MgCu2SiSSe3 (Cm)

The starting structure is a calculated one from the Open Quantum Materials Database.

How was it computed?
r2SCAN: meta-GGA DFT (our DFT code), gave the structure
HSE06: hybrid DFT (VASP), at the r2SCAN geometry
PBEsol: plane-wave DFT (our DFT code), relaxed for itself

Computing times, on virtual CPUs of a shared AMD EPYC server
Method | k-points | One run
r2SCAN (our DFT code) | 6×6×5 | 94 s on 1 CPU
PBEsol (our DFT code) | 6×6×5 | 68 s on 1 CPU
r2SCAN+D4 (VASP) | 6×6×5 | not given
SCAN+rVV10 (VASP) | 6×6×5 | not given
HSE12 (VASP) | 3×3×3 | not given
HSE06 (VASP) | 3×3×3 | not given
One run is the wall time to compute the 8-atom cell from scratch, at fixed geometry with those k-points, plus any analysis of its bands, orbitals and charges, which differs between methods.

The formation energy's elemental references include the S8 molecule.

What does the calculation predict?
Property | Method and value
Band gap (eV) | r2SCAN gives 1.46, HSE06 gives 2.24, PBEsol gives 0.99
Formation energy (eV/atom) | r2SCAN gives −0.693, PBEsol gives −0.574
Volume per atom (Å³) | r2SCAN gives 21.03, PBEsol gives 20.67
Mean static permittivity | r2SCAN gives 9.0
Bulk modulus (GPa) | PBEsol gives 72
Harmonic-mean electron mass (m_e) | r2SCAN gives 0.190, PBEsol gives 0.142

In r2SCAN the gap is direct; the valence edge is mainly Cu d and Se p.

What is known of its stability?
At 0 K, r2SCAN finds no imaginary vibration at the zone centre.

Where are the atoms?
{"space_group": "Cm (No. 8)", "abc_angstrom": [7.922, 7.937, 6.629], "angles": [90, 126.17, 90], "sites": [["Mg", "2a", 0.5185, 0, 0.5262], ["Si", "2a", 0.001, 0, 0.5173], ["S", "2a", 0.9043, 0, 0.7616], ["Cu", "4b", 0, 0.2358, 0.0001], ["Se", "2a", 0.3603, 0, 0.775], ["Se", "4b", 0.3765, 0.2702, 0.2577]]}

Mg has 1 S at 2.48 and 3 Se at 2.58 to 2.59 Å; Si has 1 S at 2.16 and 3 Se at 2.29 to 2.30 Å; Cu has 1 S at 2.27 and 3 Se at 2.42 to 2.43 Å.